Crystal record: LaTi2Ni (P4/mmm)

LaTi2Ni was derived from LaSc2Ni (P4/mmm) by replacing Sc by Ti.

The DFT code relaxed the cell in r2SCAN, with the DFT code's soft PAW datasets, plane waves to 500 eV, Gaussian smearing of 0.1 eV. A copy was also relaxed with the hybrid HSE06.

Computing times, on virtual CPUs of a shared AMD EPYC server
Method | k-points | One run
r2SCAN | 12×12×5 | 39 s on 1 CPU
r2SCAN+rVV10 | 12×12×5 | 30 s on 1 CPU
HISS+SOC | 10×10×4 | 5.5 min on 8 CPUs
HSE06 | 10×10×4 | 82 s on 2 CPUs
One run is the wall time to compute the 4-atom cell from scratch, at fixed geometry with those k-points, plus any analysis of its bands, orbitals and charges, which differs between methods.

A machine-learned potential finds that this structure, once disturbed, distorts and gains at least 28 meV per atom. The properties listed below are for a state with no moment on Ni. The plasma energy is the unscreened one, from the bands' slopes on the Fermi surface, which was sampled on a fine grid of its own, and not on the k-mesh. It is not the plasmon's energy, which is shifted by transitions between bands. Among metals that have been measured, Drude fits to optical data mostly come within 10% of such values for simple and noble metals. They are up to about 40% lower for transition metals and their compounds, and lower still for strongly correlated ones. The mean over directions is a root mean square. The product ρλ of resistivity and mean free path follows from the Fermi surface alone, which was sampled on a fine grid of its own, and not on the k-mesh. It assumes one mean free path λ for all electrons, and gives neither ρ nor λ by itself. The smaller it is, the less resistivity a thin film's or wire's surfaces add. As a guide to real films it is rough: among metals that have been measured, fits to resistivity against thickness match it for some, and are larger for most, at times tenfold. The mean over directions is a harmonic one. HSE06 tends to make a metal's bands too wide and its moments too large, so a GGA is often nearer to measurement.

The crystal is tetragonal (P4/mmm). Its primitive cell in POSCAR format:
LaTi2Ni
1.0
3.1506 0 0
0 3.1506 0
0 0 7.5817
Ti Ni La
2 1 1
Direct
0.5 0.5 0.322
0.5 0.5 0.678
0 0 0.5
0 0 0

Method | Formation energy (eV/atom) | Volume per atom (Å³) | Drude plasma energy (mean over directions), in eV | Resistivity times mean free path, ρλ (mean over directions), in 10⁻¹⁶ Ω m²
r2SCAN | 0.063 | 18.81 | 3.91 | 10.0
HSE06 | 0.163 | 18.82 | n/a | n/a

It has no band gap in r2SCAN, and the states at the Fermi level are mainly Ti d. It has none in HISS+SOC or HSE06 either.

At 0 K, r2SCAN finds no imaginary vibration at the zone centre, though HSE06 finds it unstable, with imaginary vibration at the zone centre (down to 31i cm⁻¹). In r2SCAN it is unstable against its elements.